Relaxed structures: YbH4N2

In YbH4N2, every N atom was replaced by P or As. Each began in the structure of YbH4N2, and the atoms and the lattice relaxed within its symmetry.

YbH4N2 (I41/amd), unstable to distortion according to a learned potential, relaxed in HSE06 (VASP):
{"group": "I4_1/amd", "origin": 2, "cell": {"a": 5.049, "c": 10.455}, "sites": [["H", "16h", 0, 0.0906, 0.0823], ["N", "8e", 0, 0.25, 0.1423], ["Yb", "4b", 0, 0.25, 0.375]]}

YbH4N2 (I41/amd), unstable to distortion according to a learned potential, relaxed in PBEsol (VASP):
{"group": "I4_1/amd", "origin": 2, "cell": {"a": 4.978, "c": 10.286}, "sites": [["H", "16h", 0, 0.0862, 0.0793], ["N", "8e", 0, 0.25, 0.1411], ["Yb", "4b", 0, 0.25, 0.375]]}

YbH4N2 (I41/amd), unstable to distortion according to a learned potential, relaxed in r2SCAN (VASP):
{"group": "I4_1/amd", "origin": 2, "cell": {"a": 4.997, "c": 10.371}, "sites": [["H", "16h", 0, 0.0887, 0.0809], ["N", "8e", 0, 0.25, 0.1418], ["Yb", "4b", 0, 0.25, 0.375]]}

YbH4P2 (I41/amd), unstable to distortion according to a learned potential, relaxed in PBEsol (VASP):
{"group": "I4_1/amd", "origin": 2, "cell": {"a": 5.873, "c": 12.532}, "sites": [["H", "16h", 0, 0.0696, 0.0639], ["P", "8e", 0, 0.25, 0.1408], ["Yb", "4b", 0, 0.25, 0.375]]}

YbH4P2 (I41/amd), unstable to distortion according to a learned potential, relaxed in r2SCAN (VASP):
{"group": "I4_1/amd", "origin": 2, "cell": {"a": 5.925, "c": 12.775}, "sites": [["H", "16h", 0, 0.0724, 0.0679], ["P", "8e", 0, 0.25, 0.1418], ["Yb", "4b", 0, 0.25, 0.375]]}

YbH4As2 (I41/amd), unstable to distortion according to a learned potential, relaxed in PBEsol (VASP):
{"group": "I4_1/amd", "origin": 2, "cell": {"a": 6.04, "c": 12.815}, "sites": [["As", "8e", 0, 0.25, 0.1405], ["H", "16h", 0, 0.0644, 0.0585], ["Yb", "4b", 0, 0.25, 0.375]]}

YbH4As2 (I41/amd), unstable to distortion according to a learned potential, relaxed in r2SCAN (VASP):
{"group": "I4_1/amd", "origin": 2, "cell": {"a": 6.081, "c": 13.15}, "sites": [["As", "8e", 0, 0.25, 0.1429], ["H", "16h", 0, 0.0671, 0.0648], ["Yb", "4b", 0, 0.25, 0.375]]}
